Relaxed structures: Hf5ZrC3N3

One point defect at a time was put into Hf5ZrC3N3: N vacancy (site 1 of 3); Hf vacancy (site 1 of 5). The perfect cell has 36 atoms. Its lattice was held, and the atoms relaxed.

Hf5ZrC3N3 (P3m1), relaxed in r2SCAN:
{"group": "P3m1", "cell": {"a": 3.252, "c": 15.928}, "sites": [["C", "1a", 0, 0, 0.2478], ["C", "1c", "2/3", "1/3", 0.42], ["C", "1c", "2/3", "1/3", 0.9187], ["Hf", "1a", 0, 0, 0.498], ["Hf", "1a", 0, 0, 0.9978], ["Hf", "1b", "1/3", "2/3", 0.3342], ["Hf", "1c", "2/3", "1/3", 0.1692], ["Hf", "1c", "2/3", "1/3", 0.6673], ["N", "1a", 0, 0, 0.7431], ["N", "1b", "1/3", "2/3", 0.0835], ["N", "1b", "1/3", "2/3", 0.5866], ["Zr", "1b", "1/3", "2/3", 0.8338]]}

Hf5ZrC3N3 (P3m1), relaxed in PBEsol:
{"group": "P3m1", "cell": {"a": 3.232, "c": 15.815}, "sites": [["C", "1a", 0, 0, 0.7519], ["C", "1c", "2/3", "1/3", 0.0818], ["C", "1c", "2/3", "1/3", 0.5804], ["Hf", "1a", 0, 0, 0.0017], ["Hf", "1a", 0, 0, 0.5012], ["Hf", "1b", "1/3", "2/3", 0.6659], ["Hf", "1c", "2/3", "1/3", 0.3329], ["Hf", "1c", "2/3", "1/3", 0.8314], ["N", "1a", 0, 0, 0.2556], ["N", "1b", "1/3", "2/3", 0.4138], ["N", "1b", "1/3", "2/3", 0.9167], ["Zr", "1b", "1/3", "2/3", 0.1667]]}

A neutral N vacancy (site 1 of 3) in Hf5ZrC3N3 (P3m1), 36-atom cell, relaxed in r2SCAN:
{"group": "P31m", "cell": {"a": 5.633, "c": 15.928}, "sites": [["C", "3c", 0, 0.3335, 0.2471], ["C", "3c", 0, 0.6669, 0.42], ["C", "3c", 0, 0.6671, 0.9195], ["Hf", "1a", 0, 0, 0.3323], ["Hf", "2b", "1/3", "2/3", 0.3349], ["Hf", "3c", 0, 0.3324, 0.4973], ["Hf", "3c", 0, 0.3474, 0.997], ["Hf", "3c", 0, 0.6515, 0.1699], ["Hf", "3c", 0, 0.6674, 0.6677], ["N", "1a", 0, 0, 0.5866], ["N", "2b", "1/3", "2/3", 0.0838], ["N", "2b", "1/3", "2/3", 0.5872], ["N", "3c", 0, 0.3321, 0.7427], ["Zr", "1a", 0, 0, 0.8361], ["Zr", "2b", "1/3", "2/3", 0.8331]]}

A neutral N vacancy (site 1 of 3) in Hf5ZrC3N3 (P3m1), 36-atom cell, relaxed in PBEsol:
{"group": "P31m", "cell": {"a": 5.598, "c": 15.815}, "sites": [["C", "3c", 0, 0.3337, 0.2474], ["C", "3c", 0, 0.6668, 0.4196], ["C", "3c", 0, 0.6669, 0.9191], ["Hf", "1a", 0, 0, 0.3325], ["Hf", "2b", "1/3", "2/3", 0.335], ["Hf", "3c", 0, 0.3324, 0.4982], ["Hf", "3c", 0, 0.3475, 0.9972], ["Hf", "3c", 0, 0.6516, 0.1694], ["Hf", "3c", 0, 0.6673, 0.6675], ["N", "1a", 0, 0, 0.5861], ["N", "2b", "1/3", "2/3", 0.0836], ["N", "2b", "1/3", "2/3", 0.5866], ["N", "3c", 0, 0.3321, 0.744], ["Zr", "1a", 0, 0, 0.8353], ["Zr", "2b", "1/3", "2/3", 0.8324]]}

A neutral Hf vacancy (site 1 of 5) in Hf5ZrC3N3 (P3m1), 36-atom cell, relaxed in r2SCAN:
{"group": "P31m", "cell": {"a": 5.633, "c": 15.928}, "sites": [["C", "1a", 0, 0, 0.2479], ["C", "2b", "1/3", "2/3", 0.2483], ["C", "3c", 0, 0.3331, 0.4196], ["C", "3c", 0, 0.3513, 0.9135], ["Hf", "1a", 0, 0, 0.4979], ["Hf", "2b", "1/3", "2/3", 0.0012], ["Hf", "2b", "1/3", "2/3", 0.4984], ["Hf", "3c", 0, 0.3277, 0.1653], ["Hf", "3c", 0, 0.3342, 0.6664], ["Hf", "3c", 0, 0.6649, 0.3329], ["N", "1a", 0, 0, 0.7445], ["N", "2b", "1/3", "2/3", 0.7436], ["N", "3c", 0, 0.6421, 0.0868], ["N", "3c", 0, 0.6669, 0.5866], ["Zr", "3c", 0, 0.6745, 0.8385]]}

A neutral Hf vacancy (site 1 of 5) in Hf5ZrC3N3 (P3m1), 36-atom cell, relaxed in PBEsol:
{"group": "P31m", "cell": {"a": 5.598, "c": 15.815}, "sites": [["C", "1a", 0, 0, 0.2482], ["C", "2b", "1/3", "2/3", 0.2484], ["C", "3c", 0, 0.333, 0.4192], ["C", "3c", 0, 0.349, 0.914], ["Hf", "1a", 0, 0, 0.4987], ["Hf", "2b", "1/3", "2/3", 0.0007], ["Hf", "2b", "1/3", "2/3", 0.4992], ["Hf", "3c", 0, 0.3274, 0.1648], ["Hf", "3c", 0, 0.3341, 0.6666], ["Hf", "3c", 0, 0.6649, 0.3329], ["N", "1a", 0, 0, 0.7455], ["N", "2b", "1/3", "2/3", 0.7447], ["N", "3c", 0, 0.6452, 0.0866], ["N", "3c", 0, 0.6671, 0.5862], ["Zr", "3c", 0, 0.6738, 0.8375]]}
